Relaxed structures: MgCd2Te3

Films of MgCd2Te3 with (110) faces were cut to different thicknesses. Each has the bulk's composition, and bare surfaces. Indices refer to the conventional cell of the ordered crystal (Cmc21). On the hexagonal axes of the simpler crystal in which Mg and Cd aren't told apart, (110) is of the type {21-30}. The in-plane lattice was held at the bulk's, and all atoms relaxed.

MgCd2Te3 (Cmc21), relaxed in HSE06:
{"group": "Cmc2_1", "cell": {"a": 4.621, "b": 23.956, "c": 7.55}, "sites": [["Cd", "4a", 0, 0.2222, 0.5], ["Cd", "4a", 0, 0.4447, 0.0009], ["Mg", "4a", 0, 0.1107, 0.999], ["Te", "4a", 0, 0.1108, 0.3706], ["Te", "4a", 0, 0.2209, 0.8765], ["Te", "4a", 0, 0.4431, 0.3779]]}

MgCd2Te3 (Cmc21), relaxed in PBEsol:
{"group": "Cmc2_1", "cell": {"a": 4.58, "b": 23.732, "c": 7.487}, "sites": [["Cd", "4a", 0, 0.2221, 0.9998], ["Cd", "4a", 0, 0.4445, 0.4989], ["Mg", "4a", 0, 0.1108, 0.5011], ["Te", "4a", 0, 0.1109, 0.1278], ["Te", "4a", 0, 0.2216, 0.6242], ["Te", "4a", 0, 0.4437, 0.1232]]}

The (110) surface of MgCd2Te3 (Cmc21), 4.5 Å film, relaxed in HSE06:
12
Lattice="7.5507 0 0 0 12.1984 0 0 0 16.5012" pbc="T T F"
Te 4.869 9.587 6.389
Te 1.062 7.026 6.764
Mg 7.394 9.391 7.412
Te 4.929 1.864 7.526
Cd 3.626 7.502 7.731
Cd 3.603 11.64 7.747
Cd 7.378 1.435 8.754
Cd 7.401 5.573 8.77
Te 1.154 11.211 8.975
Mg 3.619 3.683 9.089
Te 4.838 6.049 9.737
Te 1.094 3.488 10.112

The (110) surface of MgCd2Te3 (Cmc21), 4.5 Å film, relaxed in PBEsol:
12
Lattice="7.487 0 0 0 12.085 0 0 0 16.5012" pbc="T T F"
Te 4.818 9.493 6.413
Te 1.066 6.96 6.754
Te 4.898 1.829 7.461
Mg 7.332 9.307 7.47
Cd 3.594 7.428 7.762
Cd 3.561 11.527 7.771
Cd 7.304 1.426 8.73
Cd 7.337 5.525 8.739
Mg 3.589 3.646 9.031
Te 1.154 11.124 9.04
Te 4.81 5.993 9.747
Te 1.074 3.46 10.088

The (110) surface of MgCd2Te3 (Cmc21), 4.5 Å film, relaxed in r2SCAN:
12
Lattice="7.552 0 0 0 12.1887 0 0 0 16.5012" pbc="T T F"
Te 4.87 9.581 6.396
Te 1.067 7.012 6.753
Mg 7.396 9.374 7.419
Te 4.929 1.867 7.517
Cd 3.622 7.5 7.743
Cd 3.604 11.631 7.759
Cd 7.38 1.433 8.742
Cd 7.398 5.565 8.758
Te 1.153 11.198 8.984
Mg 3.62 3.69 9.082
Te 4.843 6.052 9.748
Te 1.094 3.484 10.105

The (110) surface of MgCd2Te3 (Cmc21), 9.0 Å film, relaxed in HSE06:
24
Lattice="7.5507 0 0 0 12.1984 0 0 0 20.9986" pbc="T T F"
Te 4.768 9.694 6.256
Te 0.943 6.873 6.803
Mg 7.284 9.283 7.201
Cd 3.535 7.551 7.464
Te 4.719 1.86 7.693
Cd 3.99 11.421 8.337
Cd 7.258 1.537 8.623
Te 1.056 11.278 8.614
Cd 0.108 6.117 9.364
Te 4.78 6.097 9.52
Mg 3.902 3.425 9.812
Te 1.075 3.496 10.064
Te 4.85 10.455 10.935
Mg 0.126 10.526 11.187
Te 1.005 7.854 11.479
Cd 3.884 7.834 11.634
Cd 3.482 0.215 12.376
Te 4.831 2.673 12.385
Cd 0.214 2.53 12.661
Te 0.944 12.091 13.306
Cd 7.311 6.399 13.535
Mg 3.508 4.668 13.798
Te 4.718 7.078 14.196
Te 0.992 4.257 14.743

The (110) surface of MgCd2Te3 (Cmc21), 9.0 Å film, relaxed in PBEsol:
24
Lattice="7.487 0 0 0 12.085 0 0 0 20.9986" pbc="T T F"
Te 4.711 9.609 6.292
Te 0.938 6.779 6.837
Mg 7.196 9.167 7.31
Cd 3.488 7.505 7.528
Te 4.686 1.825 7.665
Cd 3.971 11.31 8.377
Te 1.074 11.189 8.642
Cd 7.179 1.515 8.667
Cd 0.107 6.067 9.385
Te 4.747 6.038 9.533
Mg 3.886 3.363 9.799
Te 1.067 3.471 10.066
Te 4.81 10.35 10.933
Mg 0.142 10.458 11.199
Te 1.004 7.783 11.465
Cd 3.85 7.754 11.614
Cd 3.436 0.221 12.332
Te 4.817 2.632 12.357
Cd 0.228 2.511 12.622
Te 0.943 11.996 13.334
Cd 7.231 6.316 13.47
Mg 3.452 4.654 13.689
Te 4.681 7.042 14.162
Te 0.968 4.212 14.707

The (110) surface of MgCd2Te3 (Cmc21), 9.0 Å film, relaxed in r2SCAN:
24
Lattice="7.552 0 0 0 12.1887 0 0 0 20.9986" pbc="T T F"
Te 4.765 9.691 6.257
Te 0.947 6.863 6.8
Mg 7.28 9.27 7.209
Cd 3.527 7.565 7.49
Te 4.716 1.861 7.689
Cd 3.997 11.412 8.348
Cd 7.245 1.529 8.642
Te 1.061 11.27 8.61
Cd 0.114 6.118 9.365
Te 4.787 6.089 9.521
Mg 3.905 3.419 9.817
Te 1.079 3.495 10.06
Te 4.855 10.445 10.939
Mg 0.129 10.52 11.182
Te 1.011 7.851 11.478
Cd 3.89 7.821 11.633
Cd 3.47 0.222 12.357
Te 4.837 2.67 12.388
Cd 0.221 2.527 12.651
Te 0.94 12.078 13.309
Cd 7.303 6.374 13.509
Mg 3.504 4.669 13.789
Te 4.723 7.077 14.198
Te 0.989 4.249 14.742

The (110) surface of MgCd2Te3 (Cmc21), 13.5 Å film, relaxed in HSE06:
36
Lattice="7.5507 0 0 0 12.1984 0 0 0 25.496" pbc="T T F"
Te 4.72 9.696 6.254
Te 0.906 6.864 6.79
Mg 7.248 9.276 7.152
Cd 3.502 7.534 7.44
Te 4.665 1.871 7.699
Cd 3.953 11.433 8.342
Te 1.021 11.282 8.547
Cd 7.212 1.53 8.585
Cd 0.062 6.11 9.353
Te 4.748 6.056 9.483
Mg 3.861 3.389 9.861
Te 1.039 3.495 10.009
Te 4.831 10.463 10.918
Mg 0.094 10.454 11.077
Te 1 7.838 11.45
Cd 3.855 7.848 11.513
Te 4.776 2.641 12.422
Cd 0.081 2.639 12.558
Cd 3.856 12.188 12.938
Te 1.001 12.186 13.074
Cd 0.08 6.979 13.983
Te 4.775 6.989 14.046
Mg 3.869 4.373 14.419
Te 1.056 4.364 14.578
Te 4.814 11.332 15.487
Mg 0.086 11.438 15.635
Te 0.972 8.771 16.013
Cd 3.838 8.717 16.143
Cd 3.437 1.099 16.911
Te 4.797 3.545 16.949
Cd 0.178 3.394 17.154
Te 0.89 0.757 17.797
Cd 7.278 7.293 18.056
Mg 3.473 5.551 18.344
Te 4.681 7.963 18.706
Te 0.944 5.131 19.242

The (110) surface of MgCd2Te3 (Cmc21), 13.5 Å film, relaxed in PBEsol:
36
Lattice="7.487 0 0 0 12.085 0 0 0 25.496" pbc="T T F"
Te 4.658 9.608 6.306
Te 0.902 6.768 6.843
Mg 7.159 9.16 7.269
Cd 3.456 7.486 7.529
Te 4.628 1.837 7.695
Cd 3.928 11.32 8.394
Te 1.034 11.188 8.589
Cd 7.13 1.503 8.657
Cd 0.06 6.057 9.39
Te 4.715 5.997 9.521
Mg 3.836 3.331 9.865
Te 1.025 3.468 10.035
Te 4.787 10.362 10.933
Mg 0.105 10.363 11.103
Te 0.998 7.749 11.466
Cd 3.821 7.774 11.52
Te 4.755 2.598 12.411
Cd 0.09 2.618 12.556
Cd 3.834 12.071 12.94
Te 1.012 0.006 13.085
Cd 0.078 6.915 13.976
Te 4.741 6.94 14.03
Mg 3.849 4.326 14.393
Te 1.043 4.327 14.563
Te 4.768 11.221 15.461
Mg 0.092 11.358 15.631
Te 0.971 8.692 15.975
Cd 3.804 8.632 16.106
Cd 3.387 1.101 16.839
Te 4.778 3.501 16.907
Cd 0.185 3.369 17.102
Te 0.885 0.767 17.801
Cd 7.199 7.203 17.966
Mg 3.416 5.529 18.227
Te 4.646 7.921 18.653
Te 0.915 5.081 19.19

The (110) surface of MgCd2Te3 (Cmc21), 13.5 Å film, relaxed in r2SCAN:
36
Lattice="7.552 0 0 0 12.1887 0 0 0 25.496" pbc="T T F"
Te 4.716 9.689 6.256
Te 0.909 6.852 6.789
Mg 7.244 9.262 7.162
Cd 3.493 7.545 7.471
Te 4.662 1.873 7.694
Cd 3.959 11.425 8.348
Te 1.026 11.272 8.544
Cd 7.199 1.519 8.608
Cd 0.065 6.108 9.355
Te 4.753 6.047 9.491
Mg 3.86 3.383 9.863
Te 1.04 3.493 10.008
Te 4.837 10.456 10.92
Mg 0.099 10.448 11.076
Te 1.004 7.831 11.452
Cd 3.858 7.843 11.513
Te 4.78 2.637 12.422
Cd 0.081 2.638 12.554
Cd 3.857 12.177 12.942
Te 1.004 12.178 13.074
Cd 0.082 6.972 13.983
Te 4.78 6.984 14.044
Mg 3.875 4.367 14.42
Te 1.061 4.359 14.576
Te 4.816 11.322 15.488
Mg 0.084 11.432 15.633
Te 0.977 8.768 16.005
Cd 3.841 8.707 16.141
Cd 3.423 1.107 16.888
Te 4.802 3.543 16.952
Cd 0.183 3.39 17.147
Te 0.887 0.753 17.802
Cd 7.269 7.27 18.025
Mg 3.468 5.553 18.334
Te 4.685 7.963 18.707
Te 0.94 5.126 19.239
